Relaxed structures: Li3As

In Li3As, every Li atom was replaced by Rb or Cs. Each began in the structure of Li3As, and the atoms and the lattice relaxed within its symmetry.

Li3As (Fm-3m), relaxed in r2SCAN (GPAW):
{"group": "Fm-3m", "cell": {"a": 6.134}, "sites": [["As", "4b", 0, 0, 0.5], ["Li", "4a", 0, 0, 0], ["Li", "8c", 0.25, 0.25, 0.25]]}

Li3As (Fm-3m), relaxed in MS0 (VASP):
{"group": "Fm-3m", "cell": {"a": 6.033}, "sites": [["As", "4b", 0, 0, 0.5], ["Li", "4a", 0, 0, 0], ["Li", "8c", 0.25, 0.25, 0.25]]}

Li3As (Fm-3m), relaxed in PBEsol0 (VASP):
{"group": "Fm-3m", "cell": {"a": 6.046}, "sites": [["As", "4b", 0, 0, 0.5], ["Li", "4a", 0, 0, 0], ["Li", "8c", 0.25, 0.25, 0.25]]}

Li3As (Fm-3m), relaxed in HSE06 (VASP):
{"group": "Fm-3m", "cell": {"a": 6.083}, "sites": [["As", "4b", 0, 0, 0.5], ["Li", "4a", 0, 0, 0], ["Li", "8c", 0.25, 0.25, 0.25]]}

Li3As (Fm-3m), relaxed in AM05 (SIESTA):
{"group": "Fm-3m", "cell": {"a": 6.129}, "sites": [["As", "4b", 0, 0, 0.5], ["Li", "4a", 0, 0, 0], ["Li", "8c", 0.25, 0.25, 0.25]]}

Rb3As (Fm-3m), unstable to distortion according to a learned potential, relaxed in PBEsol (VASP):
{"group": "Fm-3m", "cell": {"a": 8.394}, "sites": [["As", "4b", 0, 0, 0.5], ["Rb", "4a", 0, 0, 0], ["Rb", "8c", 0.25, 0.25, 0.25]]}

Rb3As (Fm-3m), unstable to distortion according to a learned potential, relaxed in r2SCAN (GPAW):
{"group": "Fm-3m", "cell": {"a": 8.444}, "sites": [["As", "4b", 0, 0, 0.5], ["Rb", "4a", 0, 0, 0], ["Rb", "8c", 0.25, 0.25, 0.25]]}

Rb3As (Fm-3m), unstable to distortion according to a learned potential, relaxed in MS0 (VASP):
{"group": "Fm-3m", "cell": {"a": 8.524}, "sites": [["As", "4b", 0, 0, 0.5], ["Rb", "4a", 0, 0, 0], ["Rb", "8c", 0.25, 0.25, 0.25]]}

Rb3As (Fm-3m), unstable to distortion according to a learned potential, relaxed in PBEsol0 (VASP):
{"group": "Fm-3m", "cell": {"a": 8.35}, "sites": [["As", "4b", 0, 0, 0.5], ["Rb", "4a", 0, 0, 0], ["Rb", "8c", 0.25, 0.25, 0.25]]}

Rb3As (Fm-3m), unstable to distortion according to a learned potential, relaxed in HSE06 (VASP):
{"group": "Fm-3m", "cell": {"a": 8.521}, "sites": [["As", "4b", 0, 0, 0.5], ["Rb", "4a", 0, 0, 0], ["Rb", "8c", 0.25, 0.25, 0.25]]}

Rb3As (Fm-3m), unstable to distortion according to a learned potential, relaxed in AM05 (SIESTA):
{"group": "Fm-3m", "cell": {"a": 8.492}, "sites": [["As", "4b", 0, 0, 0.5], ["Rb", "4a", 0, 0, 0], ["Rb", "8c", 0.25, 0.25, 0.25]]}

Cs3As (Fm-3m), unstable to distortion according to a learned potential, relaxed in PBEsol (VASP):
{"group": "Fm-3m", "cell": {"a": 8.688}, "sites": [["As", "4b", 0, 0, 0.5], ["Cs", "4a", 0, 0, 0], ["Cs", "8c", 0.25, 0.25, 0.25]]}

Cs3As (Fm-3m), unstable to distortion according to a learned potential, relaxed in MS0 (VASP):
{"group": "Fm-3m", "cell": {"a": 8.92}, "sites": [["As", "4b", 0, 0, 0.5], ["Cs", "4a", 0, 0, 0], ["Cs", "8c", 0.25, 0.25, 0.25]]}

Cs3As (Fm-3m), unstable to distortion according to a learned potential, relaxed in PBEsol0 (VASP):
{"group": "Fm-3m", "cell": {"a": 8.677}, "sites": [["As", "4b", 0, 0, 0.5], ["Cs", "4a", 0, 0, 0], ["Cs", "8c", 0.25, 0.25, 0.25]]}

Cs3As (Fm-3m), unstable to distortion according to a learned potential, relaxed in HSE06 (VASP):
{"group": "Fm-3m", "cell": {"a": 8.9}, "sites": [["As", "4b", 0, 0, 0.5], ["Cs", "4a", 0, 0, 0], ["Cs", "8c", 0.25, 0.25, 0.25]]}

Cs3As (Fm-3m), unstable to distortion according to a learned potential, relaxed in AM05 (SIESTA):
{"group": "Fm-3m", "cell": {"a": 8.786}, "sites": [["As", "4b", 0, 0, 0.5], ["Cs", "4a", 0, 0, 0], ["Cs", "8c", 0.25, 0.25, 0.25]]}
